Relaxed structures: KCuBi2S4

In KCuBi2S4, one K atom in 4 was replaced by Ca or Ag. All runs used one cell of 32 atoms, in which the atoms and the lattice relaxed.

KCuBi2S4 (P21), relaxed in r2SCAN:
{"group": "P2_1", "cell": {"a": 4.022, "b": 14.321, "c": 7.199, "beta": 106.21}, "sites": [["Bi", "2a", 0.1184, 0.3262, 0.2371], ["Bi", "2a", 0.1507, 0.7093, 0.3008], ["Cu", "2a", 0.3514, 0.025, 0.7026], ["K", "2a", 0.389, 0.4997, 0.778], ["S", "2a", 0.0709, 0.5064, 0.142], ["S", "2a", 0.2332, 0.1427, 0.4661], ["S", "2a", 0.2449, 0.873, 0.4901], ["S", "2a", 0.4849, 0.2794, 0.9695]]}

KCuBi2S4 (P21), relaxed in PBEsol:
{"group": "P2_1", "cell": {"a": 3.983, "b": 14.036, "c": 7.115, "beta": 106.25}, "sites": [["Bi", "2a", 0.1251, 0.324, 0.2502], ["Bi", "2a", 0.1445, 0.7051, 0.2888], ["Cu", "2a", 0.3462, 0.0204, 0.6923], ["K", "2a", 0.3923, 0.5026, 0.7845], ["S", "2a", 0.0723, 0.5121, 0.1445], ["S", "2a", 0.2297, 0.145, 0.4594], ["S", "2a", 0.2437, 0.8767, 0.4875], ["S", "2a", 0.4867, 0.2758, 0.9734]]}

KCuBi2S4 (P21), relaxed in HSE06:
{"group": "P2_1", "cell": {"a": 4.027, "b": 14.498, "c": 7.229, "beta": 106.15}, "sites": [["Bi", "2a", 0.3449, 0.2121, 0.6905], ["Bi", "2a", 0.3875, 0.8284, 0.7743], ["Cu", "2a", 0.1445, 0.5285, 0.2896], ["K", "2a", 0.1145, 0.9957, 0.229], ["S", "2a", 0.0174, 0.7832, 0.0358], ["S", "2a", 0.2527, 0.3686, 0.5046], ["S", "2a", 0.264, 0.6427, 0.5287], ["S", "2a", 0.4314, 0.0025, 0.8625]]}

KCuBi2S4 (P21), relaxed in r2SCAN0+SOC:
{"group": "P2_1", "cell": {"a": 4.017, "b": 14.499, "c": 7.294, "beta": 105.92}, "sites": [["Bi", "2a", 0.3387, 0.2158, 0.6796], ["Bi", "2a", 0.395, 0.8288, 0.7869], ["Cu", "2a", 0.1417, 0.5273, 0.2853], ["K", "2a", 0.1161, 0.9944, 0.232], ["S", "2a", 0.0168, 0.7862, 0.0365], ["S", "2a", 0.2527, 0.3697, 0.5035], ["S", "2a", 0.2596, 0.6391, 0.5219], ["S", "2a", 0.4337, 0.0003, 0.8663]]}

Ca substituting for K in KCuBi2S4 (P21), 1 in 4, relaxed in r2SCAN:
32
Lattice="-2.0606 6.7002 -0.0327 8.2335 -0.0027 -0.0024 -4.1121 0.0693 -14.1025" pbc="T T T"
K 0.005 1.651 -14.092
S -4.181 6.031 -13.987
S 0.057 5.998 -13.948
Cu -2.058 4.85 -13.808
Cu 2.058 4.824 -13.775
S -2.189 3.109 -12.239
S 2.212 3.058 -12.221
Bi -4.122 4.722 -11.225
Bi -0.005 4.768 -11.196
S -1.98 6.473 -10.27
S 1.989 6.446 -10.216
Bi -2.068 1.633 -9.562
Bi 2.069 1.608 -9.565
S -0.027 3.387 -8.881
S 4.149 3.398 -8.867
K -2.051 5.202 -7.116
K 2.057 5.198 -7.068
S -2.059 0.962 -6.972
S 2.062 0.969 -6.934
Cu -0.002 1.991 -6.746
Cu 4.122 2.014 -6.724
S 0 3.615 -5.016
S 4.128 3.619 -4.983
Bi 6.175 2.024 -4.106
Bi 2.059 2.058 -4.136
S 4.169 0.182 -3.118
S -0.043 0.277 -2.902
Bi 0.001 5.129 -2.455
Bi 4.103 5.185 -2.421
S 6.299 3.231 -1.692
S 1.939 3.27 -1.678
Ca -0.006 1.492 -0.186

Ca substituting for K in KCuBi2S4 (P21), 1 in 4, relaxed in PBEsol:
32
Lattice="-2.0346 6.6299 -0.0169 8.1326 -0.0017 -0.002 -4.0623 0.0358 -13.8826" pbc="T T T"
K 0.003 1.568 -13.861
S -4.126 5.927 -13.71
S 0.052 5.905 -13.686
Cu -2.036 4.747 -13.607
Cu 2.031 4.719 -13.588
S -2.147 3.015 -12.017
S 2.165 2.969 -12.002
Bi -4.069 4.727 -11.059
Bi -0.001 4.719 -11.059
S -1.986 6.403 -10.11
S 1.993 6.393 -10.084
Bi -2.043 1.642 -9.444
Bi 2.044 1.641 -9.446
S -0.008 3.351 -8.694
S 4.078 3.361 -8.678
K -2.027 5.153 -6.981
K 2.033 5.158 -6.921
S -2.033 0.935 -6.799
S 2.037 0.941 -6.767
Cu -0.001 1.996 -6.676
Cu 4.071 2.014 -6.647
S -0.001 3.597 -4.924
S 4.079 3.601 -4.888
Bi 2.037 1.947 -4.097
Bi 6.102 1.931 -4.084
S 4.105 0.151 -3.117
S -0.03 0.276 -2.842
Bi 0 5.013 -2.44
Bi 4.057 5.028 -2.395
S 1.93 3.223 -1.607
S 6.208 3.184 -1.625
Ca -0.005 1.445 -0.132

Ca substituting for K in KCuBi2S4 (P21), 1 in 4, relaxed in HSE06:
32
Lattice="-2.0517 6.7323 -0.0499 8.2637 0.0176 -0.0043 -4.1237 0.0964 -14.206" pbc="T T T"
S -4.178 6.134 -14.144
S 0.076 6.107 -14.088
Cu 2.084 4.926 -13.87
Cu -2.049 5.004 -13.873
S 2.274 3.13 -12.358
S -2.191 3.19 -12.37
Bi -4.128 4.686 -11.335
Bi 0.008 4.802 -11.257
S -1.91 6.488 -10.332
S 1.974 6.445 -10.247
Bi -2.076 1.639 -9.619
Bi 2.084 1.554 -9.616
S -0.056 3.387 -9.021
S 4.212 3.417 -9.013
K -2.043 5.214 -7.206
K 2.08 5.21 -7.16
S -2.062 0.975 -7.09
S 2.078 0.98 -7.048
Cu 0.007 1.979 -6.76
Cu 4.134 2.012 -6.735
S 0.025 3.608 -5.038
S 4.151 3.623 -4.993
Bi 2.035 2.141 -4.106
Bi 6.177 2.11 -4.095
S 4.198 0.209 -3.088
S -0.045 0.284 -2.901
Bi 0.017 5.236 -2.458
Bi 4.131 5.307 -2.423
S 6.34 3.284 -1.757
S 1.936 3.307 -1.736
Ca -0.005 1.558 -0.255
K 4.141 1.654 -0.036

Ag substituting for K in KCuBi2S4 (P21), 1 in 4, relaxed in r2SCAN:
32
Lattice="-2.038 6.8728 0.0742 8.0551 -0.0285 0.0074 -4.0398 -0.1443 -14.3036" pbc="T T T"
Cu -2.074 4.575 -14.162
Cu 1.982 4.774 -14.196
S -0.078 5.748 -13.973
S -4.047 5.813 -13.924
K 0.017 1.384 -13.759
S -2.014 3.282 -12.025
S 1.955 3.29 -12.016
Bi -0.065 5.049 -11.34
Bi -4.117 5.17 -11.279
S -0.043 0.089 -10.59
S 4.068 0.01 -10.432
Bi -2.078 1.918 -9.7
Bi 1.951 1.98 -9.681
S 0.013 3.617 -8.751
S 3.99 3.595 -8.75
Cu -0.014 2.043 -7.001
Cu 4.028 2.017 -7.021
S 1.992 0.949 -6.789
S -2.024 0.968 -6.767
K -2.054 5.315 -6.81
K 1.975 5.33 -6.776
S -0.059 3.511 -4.885
S 3.954 3.512 -4.852
Bi 2.076 1.651 -4.255
Bi 5.992 1.637 -4.196
S 1.933 6.653 -3.482
S -2.165 6.668 -3.328
Bi 0.016 4.698 -2.482
Bi 4.025 4.802 -2.395
S 1.844 3.024 -1.492
S 5.98 3.168 -1.54
Ag 0.628 0.725 -1.116

Ag substituting for K in KCuBi2S4 (P21), 1 in 4, relaxed in PBEsol:
32
Lattice="-2.002 6.8069 0.0941 7.9614 -0.0138 0.0073 -3.9933 -0.194 -14.0779" pbc="T T T"
Cu -1.968 4.454 -13.911
Cu 1.978 4.611 -13.905
S -3.97 5.67 -13.769
S -0.033 5.673 -13.803
K 0.015 1.303 -13.538
S -2.035 3.215 -11.857
S 1.955 3.205 -11.864
Bi -0.032 4.917 -11.086
Bi -4.037 4.97 -11.055
S -0.036 0.02 -10.375
S 3.957 -0.099 -10.11
Bi -2.034 1.804 -9.461
Bi 1.963 1.817 -9.491
S -0.027 3.558 -8.631
S 3.945 3.552 -8.618
Cu -0.03 2.045 -6.796
Cu 3.956 2.063 -6.767
K -2.031 5.286 -6.759
S -2.018 0.949 -6.728
S 1.955 0.935 -6.749
K 1.946 5.306 -6.733
S -0.055 3.498 -4.851
S 3.914 3.519 -4.835
Bi 2.019 1.705 -4.165
Bi 5.901 1.719 -4.086
S 1.929 6.607 -3.383
S -2.106 6.631 -3.278
Bi 0 4.722 -2.391
Bi 3.948 4.841 -2.303
S 1.846 2.977 -1.489
S 5.914 3.103 -1.536
Ag 0.729 0.706 -1.164

Ag substituting for K in KCuBi2S4 (P21), 1 in 4, relaxed in HSE06:
32
Lattice="-2.0665 6.8987 0.073 8.1209 -0.0423 -0.0111 -4.0396 -0.1238 -14.4546" pbc="T T T"
Cu 2.009 4.812 -14.356
Cu -2.133 4.625 -14.328
S -0.091 5.743 -14.077
S -4.084 5.875 -14.048
K 0.072 1.414 -13.883
S -1.958 3.313 -12.11
S 1.916 3.342 -12.097
Bi -0.057 5.063 -11.524
Bi -4.133 5.325 -11.419
S -0.103 0.123 -10.727
S 4.206 0.101 -10.703
Bi -2.056 1.931 -9.873
Bi 1.992 2.107 -9.779
S 4.006 3.592 -8.875
S 0.088 3.628 -8.832
Cu 4.096 1.95 -7.2
Cu 0.01 2.008 -7.127
K -2.062 5.302 -6.871
S 2.038 0.93 -6.83
S -2.016 0.959 -6.781
K 2.003 5.306 -6.773
S -0.1 3.501 -4.886
S 3.987 3.504 -4.837
Bi 2.141 1.611 -4.329
Bi 6.063 1.596 -4.274
S 1.91 6.663 -3.573
S -2.219 6.696 -3.329
Bi 0.018 4.679 -2.546
Bi 4.089 4.784 -2.456
S 6.009 3.217 -1.586
S 1.841 3.071 -1.543
Ag 0.728 0.746 -1.165
